Relaxed structures: MnAu2Ag6

In MnAu2Ag6, every Mn atom was replaced by Ti, V or Fe. Each began in the structure of MnAu2Ag6, and the atoms and the lattice relaxed within its symmetry.

MnAu2Ag6 (P-1), spin-polarized, relaxed in r2SCAN (VASP):
{"group": "P-1", "cell": {"a": 4.038, "b": 6.438, "c": 6.597, "alpha": 108.03, "beta": 107.58, "gamma": 90.1}, "sites": [["Ag", "2i", 0.1108, 0.667, 0.2214], ["Ag", "2i", 0.2228, 0.3336, 0.4456], ["Ag", "2i", 0.3321, 0.998, 0.6648], ["Au", "2i", 0.447, 0.679, 0.8941], ["Mn", "1a", 0, 0, 0]]}

MnAu2Ag6 (P-1), spin-polarized, relaxed in HSE06 (our DFT code):
{"group": "P-1", "cell": {"a": 4.077, "b": 6.492, "c": 6.618, "alpha": 107.87, "beta": 107.65, "gamma": 90.12}, "sites": [["Ag", "2i", 0.1107, 0.6665, 0.2213], ["Ag", "2i", 0.2231, 0.3341, 0.4461], ["Ag", "2i", 0.3328, 0.9976, 0.6658], ["Au", "2i", 0.4467, 0.6757, 0.8934], ["Mn", "1a", 0, 0, 0]]}

TiAu2Ag6 (started in C2/m), relaxed in r2SCAN (VASP):
{"group": "P-1", "cell": {"a": 3.999, "b": 6.381, "c": 6.732, "alpha": 108.55, "beta": 107.27, "gamma": 90.01}, "sites": [["Ag", "2i", 0.1113, 0.6665, 0.2224], ["Ag", "2i", 0.2224, 0.3338, 0.4447], ["Ag", "2i", 0.3318, 0.998, 0.6637], ["Au", "2i", 0.4494, 0.6836, 0.8988], ["Ti", "1a", 0, 0, 0]]}

TiAu2Ag6 (started in C2/m), relaxed in HSE06 (our DFT code):
{"group": "P-1", "cell": {"a": 3.991, "b": 6.413, "c": 6.785, "alpha": 108.7, "beta": 107.06, "gamma": 90.03}, "sites": [["Ag", "2i", 0.1108, 0.6653, 0.2215], ["Ag", "2i", 0.2218, 0.3335, 0.4436], ["Ag", "2i", 0.3323, 0.9981, 0.6645], ["Au", "2i", 0.4501, 0.6856, 0.9003], ["Ti", "1a", 0, 0, 0]]}

VAu2Ag6 (started in C2/m), spin-polarized, not the ground state, relaxed in r2SCAN (VASP):
{"group": "P-1", "cell": {"a": 4.074, "b": 6.402, "c": 6.606, "alpha": 108.16, "beta": 107.86, "gamma": 90.03}, "sites": [["Ag", "2i", 0.1103, 0.6666, 0.2205], ["Ag", "2i", 0.2228, 0.3342, 0.4458], ["Ag", "2i", 0.3316, 0.9987, 0.663], ["Au", "2i", 0.4465, 0.6796, 0.893], ["V", "1a", 0, 0, 0]]}

TiAu2Ag6 (P-1), held on the lattice of MnAu2Ag6, relaxed in PBEsol (our DFT code):
{"group": "P-1", "cell": {"a": 3.997, "b": 6.346, "c": 6.484, "alpha": 107.83, "beta": 107.81, "gamma": 90.07}, "sites": [["Ag", "2i", 0.1115, 0.6685, 0.2229], ["Ag", "2i", 0.2228, 0.3339, 0.4455], ["Ag", "2i", 0.3326, 0.9973, 0.6655], ["Au", "2i", 0.4487, 0.6797, 0.8973], ["Ti", "1a", 0, 0, 0]]}

TiAu2Ag6 (P-1), held on the lattice of MnAu2Ag6, relaxed in r2SCAN (VASP):
{"group": "P-1", "cell": {"a": 4.038, "b": 6.438, "c": 6.597, "alpha": 108.03, "beta": 107.57, "gamma": 90.1}, "sites": [["Ag", "2i", 0.111, 0.6665, 0.2221], ["Ag", "2i", 0.2226, 0.3341, 0.4451], ["Ag", "2i", 0.3314, 0.998, 0.6632], ["Au", "2i", 0.4493, 0.684, 0.8986], ["Ti", "1a", 0, 0, 0]]}

TiAu2Ag6 (P-1), held on the lattice of MnAu2Ag6, relaxed in HSE06 (our DFT code):
{"group": "P-1", "cell": {"a": 4.077, "b": 6.491, "c": 6.618, "alpha": 107.87, "beta": 107.65, "gamma": 90.12}, "sites": [["Ag", "2i", 0.1105, 0.6656, 0.221], ["Ag", "2i", 0.222, 0.3338, 0.444], ["Ag", "2i", 0.3318, 0.9978, 0.6638], ["Au", "2i", 0.4502, 0.6864, 0.9003], ["Ti", "1a", 0, 0, 0]]}
